Monoclinic Na4TiSnO6 from first principles

This crystal was modelled from Na2TiO3 (C2/c) by replacing 50% of the Ti by Sn in an ordered pattern.

Method
The geometry is from PBEsol (420 eV cutoff) under symmetry constraints. Single-point runs followed with the hybrid HSE06. Values from the machine-learned potential MACE-MPA-0 follow a separate relaxation.

Computing times, on virtual CPUs of a shared Intel Xeon (Granite Rapids) server
Method | k-points | One run
PBEsol | 5×5×2 | 4.6 min on 1 CPU
r2SCAN+D3(BJ) | 5×5×2 | 5.1 min on 2 CPUs
HSE06 | 3×3×1 | 2.9 min on 2 CPUs
MACE-MPA-0 | n/a | under 1 s on 1 CPU
One run is the wall time to compute the 24-atom cell from scratch, at fixed geometry with those k-points, plus any analysis of its bands, orbitals and charges, which differs between methods.

Structure
data_Na4TiSnO6
_symmetry_space_group_name_H-M 'C2'
_symmetry_Int_Tables_number 5
_cell_length_a 5.44
_cell_length_b 9.431
_cell_length_c 10.997
_cell_angle_alpha 90
_cell_angle_beta 99.77
_cell_angle_gamma 90
loop_
_atom_site_label
_atom_site_fract_x
_atom_site_fract_y
_atom_site_fract_z
O1 0.3577 0.6045 0.1049
O2 0.0893 0.5781 0.3962
O3 0.3364 0.2302 0.1033
O4 0.3399 0.4016 0.6048
O5 0.1422 0.2765 0.3974
O6 0.0906 0.4075 0.897
Na1 0.2363 0.0787 0.2497
Na2 0.2442 0.2517 0.7499
Na3 0 0.9146 0
Na4 0.2608 0.4204 0.2502
Na5 0 0.0854 0.5
Sn1 0 0.7514 0.5
Sn2 0 0.5816 0
Ti1 0 0.4187 0.5
Ti2 0 0.2496 0

Stability
At 0 K, PBEsol finds no imaginary vibration at the zone centre. Its PBEsol energy of mixing from Na2TiO3 and Na2SnO3 in the C2/c structure is +23 meV/atom.

Properties
Property | PBEsol | HSE06 | MACE-MPA-0
Band gap (eV) | 3.01 | 4.71 | n/a
Formation energy (eV/atom) | −2.103 | n/a | −2.181
Volume per atom (Å³) | 11.58 | n/a | 12.05
Bulk modulus (GPa) | n/a | n/a | 83

In PBEsol the gap is nearly direct; the valence edge is mainly O p.